Relaxed structures: NiWO4

The amount of As in NiWO4 was varied, by putting it in place of one W atom in cells of 48 and 24 atoms. In each cell the atoms and the lattice relaxed.

As substituting for W in NiWO4 (P2/c), 12.5% As, spin-polarized, not the ground state, relaxed in PBEsol:
{"group": "C2", "cell": {"a": 13.264, "b": 11.162, "c": 9.002, "beta": 132.64}, "sites": [["As", "2b", 0, 0.2096, 0.5], ["Ni", "4c", 0.0005, 0.9526, 0.7491], ["Ni", "4c", 0.0008, 0.4471, 0.2565], ["Ni", "4c", 0.2468, 0.2968, 0.5016], ["Ni", "4c", 0.2476, 0.2978, 0.9941], ["O", "4c", 0.0783, 0.3158, 0.9461], ["O", "4c", 0.0794, 0.8156, 0.9484], ["O", "4c", 0.0806, 0.315, 0.4565], ["O", "4c", 0.0814, 0.8156, 0.449], ["O", "4c", 0.0859, 0.0736, 0.4751], ["O", "4c", 0.0884, 0.5701, 0.4764], ["O", "4c", 0.0894, 0.0701, 0.9768], ["O", "4c", 0.0907, 0.5692, 0.9769], ["O", "4c", 0.1587, 0.1815, 0.7661], ["O", "4c", 0.1591, 0.6794, 0.2734], ["O", "4c", 0.1608, 0.6809, 0.7737], ["O", "4c", 0.1612, 0.1806, 0.2739], ["O", "4c", 0.1697, 0.9349, 0.3015], ["O", "4c", 0.171, 0.9329, 0.8022], ["O", "4c", 0.1713, 0.435, 0.8034], ["O", "4c", 0.1729, 0.4361, 0.3073], ["W", "2a", 0, 0.2142, 0], ["W", "2a", 0, 0.7135, 0], ["W", "2b", 0, 0.7151, 0.5], ["W", "4c", 0.2482, 0.0372, 0.7489], ["W", "4c", 0.2496, 0.5359, 0.7493]]}

As substituting for W in NiWO4 (P2/c), 12.5% As, spin-polarized, not the ground state, relaxed in r2SCAN+rVV10:
{"group": "C2", "cell": {"a": 13.315, "b": 11.21, "c": 9.075, "beta": 132.9}, "sites": [["As", "2a", 0, 0.5437, 0], ["Ni", "4c", 0.0002, 0.7953, 0.7518], ["Ni", "4c", 0.0022, 0.3019, 0.2435], ["Ni", "4c", 0.2448, 0.4547, 0.4878], ["Ni", "4c", 0.247, 0.4541, 0.0013], ["O", "4c", 0.077, 0.4393, 0.2012], ["O", "4c", 0.0775, 0.4341, 0.7077], ["O", "4c", 0.0786, 0.9346, 0.7079], ["O", "4c", 0.0802, 0.9345, 0.2107], ["O", "4c", 0.0862, 0.6752, 0.1952], ["O", "4c", 0.0897, 0.1788, 0.2008], ["O", "4c", 0.0904, 0.6784, 0.7025], ["O", "4c", 0.0918, 0.1801, 0.7054], ["O", "4c", 0.1573, 0.5683, 0.0511], ["O", "4c", 0.1578, 0.0716, 0.5449], ["O", "4c", 0.1599, 0.0696, 0.0478], ["O", "4c", 0.16, 0.5699, 0.5482], ["O", "4c", 0.1711, 0.8144, 0.5411], ["O", "4c", 0.1722, 0.3149, 0.0432], ["O", "4c", 0.1726, 0.8163, 0.0427], ["O", "4c", 0.1741, 0.313, 0.5411], ["W", "2a", 0, 0.0329, 0], ["W", "2b", 0, 0.0348, 0.5], ["W", "2b", 0, 0.5342, 0.5], ["W", "4c", 0.2495, 0.714, 0.2482], ["W", "4c", 0.2499, 0.7144, 0.7497]]}

As substituting for W in NiWO4 (P2/c), 25% As, spin-polarized, not the ground state, relaxed in r2SCAN:
24
Lattice="4.5422 0 -4.8816 -4.497 0 -4.8432 -4.5196 5.5822 0.0192" pbc="T T T"
W -2.248 1.8 -8.542
Ni -4.48 4.71 -8.49
O -1.044 0.704 -7.77
O -1.2 3.399 -7.609
O -3.244 2.199 -6.976
O -3.402 4.936 -6.831
Ni -0.029 0.834 -6.081
W -2.232 3.806 -6.068
O -5.61 4.883 -5.271
O -1.061 4.936 -5.306
O -5.76 2.214 -5.222
O -1.219 2.199 -5.16
O 1.32 3.434 -4.567
O -3.263 3.399 -4.528
O 1.072 0.641 -4.425
O -3.419 0.704 -4.366
W -2.215 1.8 -3.595
Ni -4.503 4.657 -3.628
O -1.038 0.641 -2.868
O -1.286 3.434 -2.727
O -3.245 2.214 -2.034
O -3.395 4.883 -1.984
Ni 0.063 0.834 -1.212
As -2.254 3.725 -1.206

As substituting for W in NiWO4 (P2/c), 25% As, spin-polarized, not the ground state, relaxed in PBEsol:
24
Lattice="4.4855 0 -4.8753 -4.4547 0 -4.85 -4.4701 5.5452 0.0127" pbc="T T T"
W -2.235 1.795 -8.543
Ni -4.443 4.7 -8.497
O -1.028 0.684 -7.759
O -1.186 3.375 -7.623
O -3.234 2.173 -6.961
O -3.392 4.907 -6.845
Ni -0.028 0.816 -6.083
W -2.216 3.763 -6.072
O -5.558 4.884 -5.261
O -1.039 4.907 -5.299
O -5.693 2.19 -5.235
O -1.197 2.173 -5.183
O -3.245 3.375 -4.521
O 1.277 3.411 -4.541
O 1.043 0.625 -4.436
O -3.403 0.684 -4.385
W -2.197 1.795 -3.601
Ni -4.459 4.643 -3.634
O -1.019 0.625 -2.858
O -1.254 3.411 -2.753
O -3.224 2.19 -2.034
O -3.359 4.884 -2.008
Ni 0.052 0.816 -1.211
As -2.231 3.715 -1.209

As substituting for W in NiWO4 (P2/c), 25% As, spin-polarized, not the ground state, relaxed in r2SCAN+rVV10:
24
Lattice="4.5175 0 -4.8655 -4.4817 0 -4.8359 -4.4996 5.5635 0.0148" pbc="T T T"
W -2.246 1.792 -8.524
Ni -4.468 4.693 -8.474
O -1.046 0.695 -7.75
O -1.196 3.383 -7.594
O -3.244 2.194 -6.96
O -3.394 4.925 -6.821
Ni -0.033 0.834 -6.068
W -2.227 3.794 -6.056
O -5.592 4.873 -5.261
O -1.061 4.925 -5.291
O -5.734 2.209 -5.218
O -1.211 2.194 -5.152
O 1.304 3.421 -4.552
O -3.259 3.383 -4.519
O 1.062 0.632 -4.417
O -3.409 0.695 -4.362
W -2.209 1.792 -3.588
Ni -4.486 4.642 -3.623
O -1.035 0.632 -2.859
O -1.277 3.421 -2.724
O -3.238 2.209 -2.029
O -3.38 4.873 -1.986
Ni 0.059 0.834 -1.208
As -2.245 3.717 -1.205
